Relaxed structures: Pb3HfNb2O9

Biaxial strain was applied to Pb3HfNb2O9 in the (001) plane. Positive strain is tensile. The atoms and the rest of the lattice relaxed, so that the only stress is the imposed one.

Pb3HfNb2O9 (Cmmm), relaxed in PBE (VASP):
{"group": "Cmmm", "cell": {"a": 5.841, "b": 17.438, "c": 4.113}, "sites": [["Hf", "2c", 0, 0.5, 0.5], ["Nb", "4j", 0, 0.1695, 0.5], ["O", "2b", 0, 0.5, 0], ["O", "4f", 0.25, 0.25, 0.5], ["O", "4i", 0, 0.1668, 0], ["O", "8q", 0.2495, 0.4151, 0.5], ["Pb", "2a", 0, 0, 0], ["Pb", "4i", 0, 0.3384, 0]]}

Pb3HfNb2O9 (Cmmm), -2.4% biaxial strain in the (001) plane, relaxed in r2SCAN (VASP):
{"group": "Cmmm", "cell": {"a": 5.648, "b": 16.847, "c": 4.144}, "sites": [["Hf", "2c", 0, 0.5, 0.5], ["Nb", "4j", 0, 0.1689, 0.5], ["O", "2b", 0, 0.5, 0], ["O", "4f", 0.25, 0.25, 0.5], ["O", "4i", 0, 0.1673, 0], ["O", "8q", 0.2484, 0.0851, 0.5], ["Pb", "2a", 0, 0, 0], ["Pb", "4i", 0, 0.3355, 0]]}

Pb3HfNb2O9 (Cmmm), -2.4% biaxial strain in the (001) plane, relaxed in PBEsol (Quantum ESPRESSO):
{"group": "Cmmm", "cell": {"a": 5.634, "b": 16.752, "c": 4.126}, "sites": [["Hf", "2c", 0, 0.5, 0.5], ["Nb", "4j", 0, 0.1689, 0.5], ["O", "2b", 0, 0.5, 0], ["O", "4f", 0.25, 0.25, 0.5], ["O", "4i", 0, 0.1676, 0], ["O", "8q", 0.2477, 0.0855, 0.5], ["Pb", "2a", 0, 0, 0], ["Pb", "4i", 0, 0.3352, 0]]}

Pb3HfNb2O9 (Cmmm), -2.4% biaxial strain in the (001) plane, relaxed in PBE (CP2K):
{"group": "Cmmm", "cell": {"a": 5.699, "b": 17.005, "c": 4.18}, "sites": [["Hf", "2c", 0, 0.5, 0.5], ["Nb", "4j", 0, 0.1686, 0.5], ["O", "2b", 0, 0.5, 0], ["O", "4f", 0.25, 0.25, 0.5], ["O", "4i", 0, 0.167, 0], ["O", "8q", 0.2494, 0.0847, 0.5], ["Pb", "2a", 0, 0, 0], ["Pb", "4i", 0, 0.3357, 0]]}

Pb3HfNb2O9 (Cmmm), -1.2% biaxial strain in the (001) plane, relaxed in r2SCAN (VASP):
{"group": "Cmmm", "cell": {"a": 5.717, "b": 17.054, "c": 4.109}, "sites": [["Hf", "2c", 0, 0.5, 0.5], ["Nb", "4j", 0, 0.1691, 0.5], ["O", "2b", 0, 0.5, 0], ["O", "4f", 0.25, 0.25, 0.5], ["O", "4i", 0, 0.1674, 0], ["O", "8q", 0.2486, 0.0852, 0.5], ["Pb", "2a", 0, 0, 0], ["Pb", "4i", 0, 0.3359, 0]]}

Pb3HfNb2O9 (Cmmm), -1.2% biaxial strain in the (001) plane, relaxed in PBEsol (Quantum ESPRESSO):
{"group": "Cmmm", "cell": {"a": 5.703, "b": 16.958, "c": 4.093}, "sites": [["Hf", "2c", 0, 0.5, 0.5], ["Nb", "4j", 0, 0.1691, 0.5], ["O", "2b", 0, 0.5, 0], ["O", "4f", 0.25, 0.25, 0.5], ["O", "4i", 0, 0.1677, 0], ["O", "8q", 0.2478, 0.0855, 0.5], ["Pb", "2a", 0, 0, 0], ["Pb", "4i", 0, 0.3355, 0]]}

Pb3HfNb2O9 (Cmmm), -1.2% biaxial strain in the (001) plane, relaxed in PBE (CP2K):
{"group": "Cmmm", "cell": {"a": 5.769, "b": 17.214, "c": 4.143}, "sites": [["Hf", "2c", 0, 0.5, 0.5], ["Nb", "4j", 0, 0.1689, 0.5], ["O", "2b", 0, 0.5, 0], ["O", "4f", 0.25, 0.25, 0.5], ["O", "4i", 0, 0.1672, 0], ["O", "8q", 0.2496, 0.0848, 0.5], ["Pb", "2a", 0, 0, 0], ["Pb", "4i", 0, 0.3362, 0]]}

Pb3HfNb2O9 (Cmmm), +1.2% biaxial strain in the (001) plane, relaxed in r2SCAN (VASP):
{"group": "Cmmm", "cell": {"a": 5.856, "b": 17.468, "c": 4.047}, "sites": [["Hf", "2c", 0, 0.5, 0.5], ["Nb", "4j", 0, 0.1699, 0.5], ["O", "2b", 0, 0.5, 0], ["O", "4f", 0.25, 0.25, 0.5], ["O", "4i", 0, 0.1678, 0], ["O", "8q", 0.2493, 0.0853, 0.5], ["Pb", "2a", 0, 0, 0], ["Pb", "4i", 0, 0.3372, 0]]}

Pb3HfNb2O9 (Cmmm), +1.2% biaxial strain in the (001) plane, relaxed in PBEsol (Quantum ESPRESSO):
{"group": "Cmmm", "cell": {"a": 5.842, "b": 17.369, "c": 4.033}, "sites": [["Hf", "2c", 0, 0.5, 0.5], ["Nb", "4j", 0, 0.1699, 0.5], ["O", "2b", 0, 0.5, 0], ["O", "4f", 0.25, 0.25, 0.5], ["O", "4i", 0, 0.1681, 0], ["O", "8q", 0.2482, 0.0857, 0.5], ["Pb", "2a", 0, 0, 0], ["Pb", "4i", 0, 0.3366, 0]]}

Pb3HfNb2O9 (Cmmm), +1.2% biaxial strain in the (001) plane, relaxed in PBE (CP2K):
{"group": "Cmmm", "cell": {"a": 5.909, "b": 17.632, "c": 4.077}, "sites": [["Hf", "2c", 0, 0.5, 0.5], ["Nb", "4j", 0, 0.1699, 0.5], ["O", "2b", 0, 0.5, 0], ["O", "4f", 0.25, 0.25, 0.5], ["O", "4i", 0, 0.1676, 0], ["O", "8q", 0.2497, 0.415, 0.5], ["Pb", "2a", 0, 0, 0], ["Pb", "4i", 0, 0.3376, 0]]}

Pb3HfNb2O9 (Cmmm), +2.4% biaxial strain in the (001) plane, relaxed in r2SCAN (VASP):
{"group": "Cmmm", "cell": {"a": 5.925, "b": 17.675, "c": 4.019}, "sites": [["Hf", "2c", 0, 0.5, 0.5], ["Nb", "4j", 0, 0.1706, 0.5], ["O", "2b", 0, 0.5, 0], ["O", "4f", 0.25, 0.25, 0.5], ["O", "4i", 0, 0.1681, 0], ["O", "8q", 0.25, 0.0854, 0.5], ["Pb", "2a", 0, 0, 0], ["Pb", "4i", 0, 0.3384, 0]]}

Pb3HfNb2O9 (Cmmm), +2.4% biaxial strain in the (001) plane, relaxed in PBEsol (Quantum ESPRESSO):
{"group": "Cmmm", "cell": {"a": 5.911, "b": 17.575, "c": 4.007}, "sites": [["Hf", "2c", 0, 0.5, 0.5], ["Nb", "4j", 0, 0.1704, 0.5], ["O", "2b", 0, 0.5, 0], ["O", "4f", 0.25, 0.25, 0.5], ["O", "4i", 0, 0.1684, 0], ["O", "8q", 0.2487, 0.0859, 0.5], ["Pb", "2a", 0, 0, 0], ["Pb", "4i", 0, 0.3376, 0]]}

Pb3HfNb2O9 (Cmmm), +2.4% biaxial strain in the (001) plane, relaxed in PBE (VASP):
{"group": "Cmmm", "cell": {"a": 5.98, "b": 17.862, "c": 4.057}, "sites": [["Hf", "2c", 0, 0.5, 0.5], ["Nb", "4j", 0, 0.1711, 0.5], ["O", "2b", 0, 0.5, 0], ["O", "4f", 0.25, 0.25, 0.5], ["O", "4i", 0, 0.1672, 0], ["O", "8q", 0.2479, 0.4148, 0.5], ["Pb", "2a", 0, 0, 0], ["Pb", "4i", 0, 0.3417, 0]]}

Pb3HfNb2O9 (Cmmm), +2.4% biaxial strain in the (001) plane, other dimensions held, relaxed in r2SCAN (VASP):
{"group": "Cmmm", "cell": {"a": 5.925, "b": 17.675, "c": 4.077}, "sites": [["Hf", "2c", 0, 0.5, 0.5], ["Nb", "4j", 0, 0.1705, 0.5], ["O", "2b", 0, 0.5, 0], ["O", "4f", 0.25, 0.25, 0.5], ["O", "4i", 0, 0.168, 0], ["O", "8q", 0.2499, 0.0854, 0.5], ["Pb", "2a", 0, 0, 0], ["Pb", "4i", 0, 0.3385, 0]]}

Pb3HfNb2O9 (Cmmm), +2.4% biaxial strain in the (001) plane, other dimensions held, relaxed in PBEsol (Quantum ESPRESSO):
{"group": "Cmmm", "cell": {"a": 5.911, "b": 17.575, "c": 4.062}, "sites": [["Hf", "2c", 0, 0.5, 0.5], ["Nb", "4j", 0, 0.1704, 0.5], ["O", "2b", 0, 0.5, 0], ["O", "4f", 0.25, 0.25, 0.5], ["O", "4i", 0, 0.1683, 0], ["O", "8q", 0.2487, 0.0859, 0.5], ["Pb", "2a", 0, 0, 0], ["Pb", "4i", 0, 0.3378, 0]]}

Pb3HfNb2O9 (Cmmm), +2.4% biaxial strain in the (001) plane, other dimensions held, relaxed in PBE (CP2K):
{"group": "Cmmm", "cell": {"a": 5.979, "b": 17.841, "c": 4.109}, "sites": [["Hf", "2c", 0, 0.5, 0.5], ["Nb", "4j", 0, 0.1705, 0.5], ["O", "2b", 0, 0.5, 0], ["O", "4f", 0.25, 0.25, 0.5], ["O", "4i", 0, 0.1679, 0], ["O", "8q", 0.2491, 0.4149, 0.5], ["Pb", "2a", 0, 0, 0], ["Pb", "4i", 0, 0.339, 0]]}
